Relaxed structures: ZrMoCN

Shear strain was applied to ZrMoCN between [0001] and [11-20]. The strain is the decrease of the right angle between them, in hundredths of a radian. Only the atoms relaxed in the strained cells.

ZrMoCN (P3m1), unstable to distortion according to a learned potential, relaxed in PBEsol (VASP):
{"group": "P3m1", "cell": {"a": 3.024, "c": 5.733}, "sites": [["C", "1a", 0, 0, 0.7276], ["Mo", "1c", "2/3", "1/3", 0.5027], ["N", "1b", "1/3", "2/3", 0.2663], ["Zr", "1c", "2/3", "1/3", 0.0033]]}

ZrMoCN (P3m1), +1.5% shear strain between [0001] and [11-20], relaxed in PBEsol (VASP):
4
Lattice="0.0113 1.5118 -2.6185 0.0113 1.5118 2.6185 5.7334 0.043 0" pbc="T T T"
C 4.183 1.54 -0.872
N 1.527 0.013 -0.001
Zr 0.031 1.51 0.873
Mo 2.894 1.537 0.873

ZrMoCN (P3m1), +3% shear strain between [0001] and [11-20], relaxed in PBEsol (VASP):
4
Lattice="0.0227 1.5118 -2.6185 0.0227 1.5118 2.6185 5.7334 0.086 0" pbc="T T T"
C 4.194 1.567 -0.871
N 1.526 0.026 -0.002
Zr 0.042 1.509 0.872
Mo 2.906 1.562 0.873

ZrMoCN (P3m1), +4.5% shear strain between [0001] and [11-20], relaxed in PBEsol (VASP):
4
Lattice="0.034 1.5118 -2.6185 0.034 1.5118 2.6185 5.7334 0.129 0" pbc="T T T"
C 4.205 1.595 -0.868
N 1.526 0.039 -0.004
Zr 0.053 1.508 0.871
Mo 2.918 1.588 0.874
